Relaxed structures: WMoS4

In strained WMoS4, one Mo atom in 4 was replaced by Fe, Nb or Sb. All runs used one cell of 24 atoms, in which the atoms and the lattice normal to the strained plane relaxed.

Fe substituting for Mo in WMoS4 (P-6m2), under +2% of biaxial strain in the (0001) plane, 1 in 4, spin-polarized, relaxed in PBE+D3(BJ) (VASP):
{"group": "P-6m2", "cell": {"a": 6.427, "c": 11.959}, "sites": [["Fe", "1b", 0, 0, 0.5], ["Mo", "3k", 0.5009, 0.0018, 0.5], ["S", "2g", 0, 0, 0.1298], ["S", "2i", "2/3", "1/3", 0.3704], ["S", "6n", 0.0002, 0.5001, 0.13], ["S", "6n", 0.1624, 0.3249, 0.3754], ["W", "1e", "2/3", "1/3", 0], ["W", "3j", 0.1667, 0.3333, 0]]}

Nb substituting for Mo in WMoS4 (P-6m2), under +2% of biaxial strain in the (0001) plane, 1 in 4, relaxed in PBE+D3(BJ) (VASP):
{"group": "P-6m2", "cell": {"a": 6.427, "c": 11.926}, "sites": [["Mo", "3k", 0.0013, 0.5007, 0.5], ["Nb", "1b", 0, 0, 0.5], ["S", "2g", 0, 0, 0.1301], ["S", "2i", "2/3", "1/3", 0.3721], ["S", "6n", 0.0001, 0.5, 0.1301], ["S", "6n", 0.1691, 0.3383, 0.37], ["W", "1e", "2/3", "1/3", 0], ["W", "3j", 0.1667, 0.3334, 0]]}

Sb substituting for Mo in WMoS4 (P-6m2), under +2% of biaxial strain in the (0001) plane, 1 in 4, spin-polarized, relaxed in PBE+D3(BJ) (VASP):
{"group": "P-6m2", "cell": {"a": 6.427, "c": 11.984}, "sites": [["Mo", "3k", 0.0019, 0.5009, 0.5], ["S", "2g", 0, 0, 0.1296], ["S", "2i", "2/3", "1/3", 0.3727], ["S", "6n", 0.1761, 0.3522, 0.3673], ["S", "6n", 0.5, 0, 0.1296], ["Sb", "1b", 0, 0, 0.5], ["W", "1e", "2/3", "1/3", 0], ["W", "3j", 0.1667, 0.3334, 0]]}
